Relaxed structures: Pb5Sn3S8

In Pb5Sn3S8, a fraction x of the Pb atoms was replaced by Cd. Every composition used one cell of 16 atoms with 5 of these sites, and the atoms and the lattice relaxed.

Pb5Sn3S8 (Pmm2), relaxed in PBEsol (GPAW):
{"group": "Pmm2", "cell": {"a": 4.116, "b": 11.697, "c": 8.242}, "sites": [["Pb", "1a", 0, 0, 0.0004], ["Pb", "1a", 0, 0, 0.4981], ["Pb", "1b", 0, 0.5, 0.4986], ["Pb", "2h", 0.5, 0.2506, 0.7496], ["S", "1c", 0.5, 0, 0.2493], ["S", "1c", 0.5, 0, 0.7503], ["S", "1d", 0.5, 0.5, 0.2443], ["S", "1d", 0.5, 0.5, 0.7575], ["S", "2g", 0, 0.2506, 0.4939], ["S", "2g", 0, 0.2536, 0.0082], ["Sn", "1b", 0, 0.5, 0.0007], ["Sn", "2h", 0.5, 0.2509, 0.2486]]}

Cd2Pb3Sn3S8 (Pmm2), relaxed in PBEsol (GPAW):
{"group": "Pmm2", "cell": {"a": 4.03, "b": 11.469, "c": 8.081}, "sites": [["Cd", "1a", 0, 0, 0.0022], ["Cd", "1b", 0, 0.5, 0.5021], ["Pb", "1a", 0, 0, 0.5003], ["Pb", "2h", 0.5, 0.2515, 0.7507], ["S", "1c", 0.5, 0, 0.2336], ["S", "1c", 0.5, 0, 0.7755], ["S", "1d", 0.5, 0.5, 0.2564], ["S", "1d", 0.5, 0.5, 0.7286], ["S", "2g", 0, 0.247, 0.0072], ["S", "2g", 0, 0.2585, 0.4918], ["Sn", "1b", 0, 0.5, 0.0038], ["Sn", "2h", 0.5, 0.251, 0.2491]]}

Cd3Pb2Sn3S8 (Pmm2), relaxed in PBEsol (GPAW):
{"group": "Pmm2", "cell": {"a": 3.998, "b": 11.358, "c": 7.982}, "sites": [["Cd", "1a", 0, 0, 0.0021], ["Cd", "1a", 0, 0, 0.5011], ["Cd", "1b", 0, 0.5, 0.5002], ["Pb", "2h", 0.5, 0.2471, 0.7487], ["S", "1c", 0.5, 0, 0.2515], ["S", "1c", 0.5, 0, 0.7489], ["S", "1d", 0.5, 0.5, 0.2596], ["S", "1d", 0.5, 0.5, 0.7275], ["S", "2g", 0, 0.2429, 0.0077], ["S", "2g", 0, 0.2452, 0.4927], ["Sn", "1b", 0, 0.5, 0.0044], ["Sn", "2h", 0.5, 0.2444, 0.2534]]}

Cd4PbSn3S8 (Pmm2), relaxed in PBEsol (GPAW):
{"group": "Pmm2", "cell": {"a": 3.949, "b": 11.296, "c": 7.856}, "sites": [["Cd", "1a", 0, 0, 0.9973], ["Cd", "1b", 0, 0.5, 0.5004], ["Cd", "2h", 0.5, 0.2508, 0.7506], ["Pb", "1a", 0, 0, 0.5047], ["S", "1c", 0.5, 0, 0.2292], ["S", "1c", 0.5, 0, 0.769], ["S", "1d", 0.5, 0.5, 0.2627], ["S", "1d", 0.5, 0.5, 0.7385], ["S", "2g", 0, 0.245, 0.9863], ["S", "2g", 0, 0.2595, 0.5178], ["Sn", "1b", 0, 0.5, 0.9909], ["Sn", "2h", 0.5, 0.2513, 0.249]]}

Cd5Sn3S8 (Pmm2), relaxed in PBEsol (GPAW):
{"group": "Pmm2", "cell": {"a": 3.908, "b": 11.161, "c": 7.754}, "sites": [["Cd", "1a", 0, 0, 0.5056], ["Cd", "1a", 0, 0, 0.9951], ["Cd", "1b", 0, 0.5, 0.4996], ["Cd", "2h", 0.5, 0.2453, 0.7497], ["S", "1c", 0.5, 0, 0.2525], ["S", "1c", 0.5, 0, 0.7481], ["S", "1d", 0.5, 0.5, 0.2618], ["S", "1d", 0.5, 0.5, 0.7348], ["S", "2g", 0, 0.2428, 0.9865], ["S", "2g", 0, 0.2479, 0.5143], ["Sn", "1b", 0, 0.5, 0.992], ["Sn", "2h", 0.5, 0.2464, 0.2547]]}
